Magnetic moments of Dy12Mn2Co3Pb (Immm)

The starting structure is that of Tm12Co5Bi (Immm), with Tm replaced by Dy, the Co on one of its sites replaced by Mn, and Bi replaced by Pb.

Method
VASP relaxed the atoms and the lattice in PBE, with PBE PAW potentials (Mn_pv, Co, Dy_3, Pb_d), a 520 eV cutoff, Gaussian smearing of 0.1 eV and 4×4×4 k-points along the computed cell's own vectors. The spins are collinear and spin–orbit coupling is left out, so no moment has an orbital part. An atom's moment is the part within a sphere round it, so the atoms' moments needn't add up to the cell's. In a test, such moments on V to Ni lay typically 0.2 to 0.4 μB from measured ordered moments. In a test, a search of spin orders like the one below ended with antiparallel spins for three in four known antiferromagnets, and with parallel ones for seven in eight ferromagnets.

Computing times, on virtual CPUs of a shared server
Method | k-points | Work | Runs | Total CPU time
PBE (VASP) | 4×4×4 | 1 cell of 18 atoms, relaxed | 3 | 5.3 h
A total includes any relaxation, mostly from another method's geometry, and further runs for band edges, spin states, other properties or references, whose cells and meshes can differ.

The 4f electrons of Dy are frozen in the core, as in Dy³⁺, so no computed moment includes theirs. By Hund's rules the free ion has 10 μB, from spin and orbit together, and a crystal's field can lower that. The PBE formation energy is against the pure elements, each relaxed by the same method, and has no fitted corrections. In a test on known compounds, such values lay typically 0.05 eV per atom from measured enthalpies, and over 0.18 in one case of ten. It doesn't show whether the crystal is stable against other compounds.

Results
Net spin moment of the 18-atom cell, without the 4f electrons of Dy: PBE gives 1.66 μB
Formation energy: PBE gives −0.154 eV/atom
Volume: PBE gives 24.59 Å³ per atom

In PBE the state given has parallel spins, and no gap or one of under 0.1 eV. Its spins started with sizes of 4 μB on Mn and 2.5 μB on Co. The crystal was first relaxed from a start with parallel spins, and one other pattern of signs was then tried at that geometry. The first state is the one given. The other had no atom with a moment of 0.1 μB or more, with a net moment of 0.00 μB for this cell, and lay 23 meV per atom of Mn above it. An order that wasn't tried may lie lower. The relaxation kept the symmetry of the atoms and their starting spins. Any distortions of under 0.02 Å were then averaged out.

Structure
The crystal is orthorhombic, Immm (No. 71), with a = 9.445 Å, b = 9.591 Å, c = 9.771 Å. These and the sites are of the conventional cell, and the computed one has 18 atoms.

Element | Site | Position | Spin moment in PBE, without the 4f electrons of Dy (μB)
Mn | 4i | 0, 0, 0.3952 | 0.87
Co | 4e | 0.1184, 0, 0 | −0.05
Co | 2b | 1/2, 0, 0 | −0.02
Dy | 8n | 0.3142, 0.2876, 0 | −0.05
Dy | 8l | 0, 0.1956, 0.1877 | 0.04
Dy | 8m | 0.3052, 0, 0.2087 | 0.01
Pb | 2d | 0, 1/2, 0 | 0.00